Computed properties of PtTiCu2 (Cmmm)

PtTiCu2 was modelled from PtAgCu2 (Cmmm) by replacing Ag by Ti.

How was it computed?
Structure relaxed by r2SCAN in our DFT code. Relaxed separately: the hybrid HSE06 (our DFT code).

Computing times, on virtual CPUs of a shared Intel Xeon server
Method | k-points | One run
r2SCAN (our DFT code) | 9×9×13 | 78 s on 1 CPU
r2SCAN (our DFT code, second run) | 9×9×13 | 40 s on 1 CPU
OFR2 (VASP) | 9×9×13 | not given
HSE06 (our DFT code) | 7×7×11 | 61 s on 4 CPUs
HISS (our DFT code) | 7×7×11 | 52 s on 4 CPUs
One run is the wall time to compute the 4-atom cell from scratch, at fixed geometry with those k-points, plus any analysis of its bands, orbitals and charges, which differs between methods.

The plasma energy is the unscreened one, from the bands' slopes on the Fermi surface, which was sampled on a fine grid of its own, and not on the k-mesh. It is not the plasmon's energy, which is shifted by transitions between bands. Among metals that have been measured, Drude fits to optical data mostly come within 10% of such values for simple and noble metals. They are up to about 40% lower for transition metals and their compounds, and lower still for strongly correlated ones. The mean over directions is a root mean square. Spin-orbit coupling can matter with Pt: in tests on metals with 5d elements, it lowered the plasma energy by 5% typically and 17% at most. The product ρλ of resistivity and mean free path follows from the Fermi surface alone, which was sampled on a fine grid of its own, and not on the k-mesh. It assumes one mean free path λ for all electrons, and gives neither ρ nor λ by itself. The smaller it is, the less resistivity a thin film's or wire's surfaces add. As a guide to real films it is rough: among metals that have been measured, fits to resistivity against thickness match it for some, and are larger for most, at times tenfold. The mean over directions is a harmonic one. Spin-orbit coupling can matter with Pt: in tests on W and Pt, it raised ρλ by 10 to 25%. HSE06 tends to make a metal's bands too wide and its moments too large, so a GGA is often nearer to measurement.

Where are the atoms?
Orthorhombic, Cmmm (No. 65), with a = 5.179 Å, b = 7.608 Å, c = 2.772 Å
Cu 4f (1/4, 1/4, 1/2)
Ti 2b (0, 1/2, 0)
Pt 2a (0, 0, 0)

What does the calculation predict?
Formation energy (eV/atom): r2SCAN gives −0.223, HSE06 gives −0.229
Volume per atom (Å³): r2SCAN gives 13.65, HSE06 gives 13.83
Drude plasma energy (mean over directions), in eV: r2SCAN gives 4.42
Resistivity times mean free path, ρλ (mean over directions), in 10⁻¹⁶ Ω m²: r2SCAN gives 12.31

It has no band gap in r2SCAN. It has none in HSE06 or HISS either.

What is known of its stability?
At 0 K, HSE06 finds no imaginary vibration at the zone centre, though the machine-learned potential PET-OMat-S finds it unstable, with imaginary vibration in a supercell of 64 atoms (down to 40i cm⁻¹).